Tetragonal SrPdZnSn2 from first principles

SrPdZnSn2 was modelled from SrPdZnGe2 (I-4m2; itself made from LaCu2Ge2 by substitution) by replacing Ge by Sn.

We optimised the atoms and lattice with plane-wave PBE in VASP, keeping the symmetry. For comparison we relaxed it with the machine-learned potential PET-OMAD-S.

Computing times, on virtual CPUs of a shared server
Method | k-points | One run
PBE (VASP) | 8×8×8 | 2 min on 1 CPU
PET-OMAD-S | n/a | under 1 s on 1 CPU
One run is the wall time to compute the 5-atom cell from scratch, at fixed geometry with those k-points, plus any analysis of its bands, orbitals and charges, which differs between methods.

A machine-learned potential finds that this structure, once disturbed, distorts and gains at least 49 meV per atom. The density of states is a broadened average over interpolated bands, and can be 20% or more from the value at the Fermi level itself.

The crystal is tetragonal, I-4m2 (No. 119), with a = 4.624 Å, c = 11.508 Å. Its sites are Zn 2d (1/2, 0, 1/4); Sn 4e (0, 0, 0.3733); Sr 2a (0, 0, 0); Pd 2c (0, 1/2, 1/4).

Property | PBE | PET-OMAD-S
Formation energy (eV/atom) | −0.509 | −0.539
Volume per atom (Å³) | 24.61 | 23.20
Density of states at E_F (states/eV per atom) | 0.37 | n/a

It has no band gap in PBE, and the states at the Fermi level are mainly Sn p and Pd d.

At 0 K, PET-OMAD-S finds it unstable, with imaginary vibration at the zone centre (down to 41i cm⁻¹).